Relaxed structures: Al3P2As

In Al3P2As, every As atom was replaced by N or Sb. Each began in the structure of Al3P2As, and the atoms and the lattice relaxed within its symmetry.

Al3P2As (P3m1), relaxed in PBE (SIESTA):
{"group": "P3m1", "cell": {"a": 3.959, "c": 9.701}, "sites": [["Al", "1a", 0, 0, 0.9932], ["Al", "1b", "1/3", "2/3", 0.3403], ["Al", "1c", "2/3", "1/3", 0.6667], ["As", "1a", 0, 0, 0.2492], ["P", "1b", "1/3", "2/3", 0.587], ["P", "1c", "2/3", "1/3", 0.9136]]}

Al3P2N (P3m1), relaxed in PBE (SIESTA):
{"group": "P3m1", "cell": {"a": 3.651, "c": 9.044}, "sites": [["Al", "1a", 0, 0, 0.0352], ["Al", "1b", "1/3", "2/3", 0.3038], ["Al", "1c", "2/3", "1/3", 0.6681], ["N", "1a", 0, 0, 0.2474], ["P", "1b", "1/3", "2/3", 0.5653], ["P", "1c", "2/3", "1/3", 0.9301]]}

Al3P2Sb (P3m1), relaxed in PBEsol (VASP):
{"group": "P3m1", "cell": {"a": 4.022, "c": 9.917}, "sites": [["Al", "1a", 0, 0, 0.9785], ["Al", "1b", "1/3", "2/3", 0.3567], ["Al", "1c", "2/3", "1/3", 0.667], ["P", "1b", "1/3", "2/3", 0.5953], ["P", "1c", "2/3", "1/3", 0.9066], ["Sb", "1a", 0, 0, 0.2458]]}

Al3P2Sb (P3m1), relaxed in LDA (GPAW):
{"group": "P3m1", "cell": {"a": 3.993, "c": 9.828}, "sites": [["Al", "1a", 0, 0, 0.9796], ["Al", "1b", "1/3", "2/3", 0.3554], ["Al", "1c", "2/3", "1/3", 0.667], ["P", "1b", "1/3", "2/3", 0.5948], ["P", "1c", "2/3", "1/3", 0.9071], ["Sb", "1a", 0, 0, 0.2462]]}

Al3P2Sb (P3m1), relaxed in PBE (SIESTA):
{"group": "P3m1", "cell": {"a": 4.069, "c": 10.014}, "sites": [["Al", "1a", 0, 0, 0.9792], ["Al", "1b", "1/3", "2/3", 0.3558], ["Al", "1c", "2/3", "1/3", 0.6669], ["P", "1b", "1/3", "2/3", 0.5946], ["P", "1c", "2/3", "1/3", 0.9066], ["Sb", "1a", 0, 0, 0.2468]]}

Al3P2Sb (P3m1), held on the lattice of Al3P2As, relaxed in PBEsol (VASP):
{"group": "P3m1", "cell": {"a": 3.918, "c": 9.596}, "sites": [["Al", "1a", 0, 0, 0.976], ["Al", "1b", "1/3", "2/3", 0.3582], ["Al", "1c", "2/3", "1/3", 0.6664], ["P", "1b", "1/3", "2/3", 0.5979], ["P", "1c", "2/3", "1/3", 0.9077], ["Sb", "1a", 0, 0, 0.2437]]}

Al3P2Sb (P3m1), held on the lattice of Al3P2As, relaxed in PBE (SIESTA):
{"group": "P3m1", "cell": {"a": 3.96, "c": 9.699}, "sites": [["Al", "1a", 0, 0, 0.9772], ["Al", "1b", "1/3", "2/3", 0.3572], ["Al", "1c", "2/3", "1/3", 0.6664], ["P", "1b", "1/3", "2/3", 0.5969], ["P", "1c", "2/3", "1/3", 0.9075], ["Sb", "1a", 0, 0, 0.2448]]}
